Relaxed structures: RuAl

A uniaxial stress strained RuAl along [110]. Positive strain is tensile. The atoms and the rest of the lattice relaxed, so that the only stress is the imposed one.

RuAl (Pm-3m), -1.6% uniaxial strain along [110], relaxed in PBEsol (our DFT code):
{"group": "Cmmm", "cell": {"a": 4.141, "b": 4.217, "c": 2.997}, "sites": [["Al", "2a", 0, 0, 0], ["Ru", "2c", 0, 0.5, 0.5]]}

RuAl (Pm-3m), -1.6% uniaxial strain along [110], relaxed in r2SCAN (our DFT code):
{"group": "Cmmm", "cell": {"a": 4.15, "b": 4.227, "c": 3.001}, "sites": [["Al", "2a", 0, 0, 0], ["Ru", "2c", 0, 0.5, 0.5]]}

RuAl (Pm-3m), -0.8% uniaxial strain along [110], relaxed in PBEsol (our DFT code):
{"group": "Cmmm", "cell": {"a": 4.175, "b": 4.213, "c": 2.986}, "sites": [["Al", "2a", 0, 0, 0], ["Ru", "2c", 0, 0.5, 0.5]]}

RuAl (Pm-3m), -0.8% uniaxial strain along [110], relaxed in r2SCAN (our DFT code):
{"group": "Cmmm", "cell": {"a": 4.183, "b": 4.222, "c": 2.991}, "sites": [["Al", "2a", 0, 0, 0], ["Ru", "2c", 0, 0.5, 0.5]]}

RuAl (Pm-3m), +0.8% uniaxial strain along [110], relaxed in PBEsol (our DFT code):
{"group": "Cmmm", "cell": {"a": 4.205, "b": 4.242, "c": 2.966}, "sites": [["Al", "2a", 0, 0, 0], ["Ru", "2c", 0, 0.5, 0.5]]}

RuAl (Pm-3m), +0.8% uniaxial strain along [110], relaxed in r2SCAN (our DFT code):
{"group": "Cmmm", "cell": {"a": 4.212, "b": 4.251, "c": 2.973}, "sites": [["Al", "2a", 0, 0, 0], ["Ru", "2c", 0, 0.5, 0.5]]}

RuAl (Pm-3m), +1.6% uniaxial strain along [110], relaxed in PBEsol (our DFT code):
{"group": "Cmmm", "cell": {"a": 4.201, "b": 4.276, "c": 2.957}, "sites": [["Al", "2a", 0, 0, 0], ["Ru", "2c", 0, 0.5, 0.5]]}

RuAl (Pm-3m), +1.6% uniaxial strain along [110], relaxed in revPBE (VASP):
{"group": "Cmmm", "cell": {"a": 4.256, "b": 4.333, "c": 2.997}, "sites": [["Al", "2a", 0, 0, 0], ["Ru", "2c", 0, 0.5, 0.5]]}

RuAl (Pm-3m), +1.6% uniaxial strain along [110], relaxed in r2SCAN (our DFT code):
{"group": "Cmmm", "cell": {"a": 4.208, "b": 4.285, "c": 2.965}, "sites": [["Al", "2a", 0, 0, 0], ["Ru", "2c", 0, 0.5, 0.5]]}

RuAl (Pm-3m), +1.6% uniaxial strain along [110], relaxed in LDA (SIESTA):
{"group": "Cmmm", "cell": {"a": 4.177, "b": 4.251, "c": 2.941}, "sites": [["Al", "2a", 0, 0, 0], ["Ru", "2c", 0, 0.5, 0.5]]}

RuAl (Pm-3m), +1.6% uniaxial strain along [110], other dimensions held, relaxed in PBEsol (our DFT code):
{"group": "Cmmm", "cell": {"a": 4.209, "b": 4.276, "c": 2.976}, "sites": [["Al", "2a", 0, 0, 0], ["Ru", "2c", 0, 0.5, 0.5]]}

RuAl (Pm-3m), +1.6% uniaxial strain along [110], other dimensions held, relaxed in r2SCAN (our DFT code):
{"group": "Cmmm", "cell": {"a": 4.217, "b": 4.285, "c": 2.982}, "sites": [["Al", "2a", 0, 0, 0], ["Ru", "2c", 0, 0.5, 0.5]]}
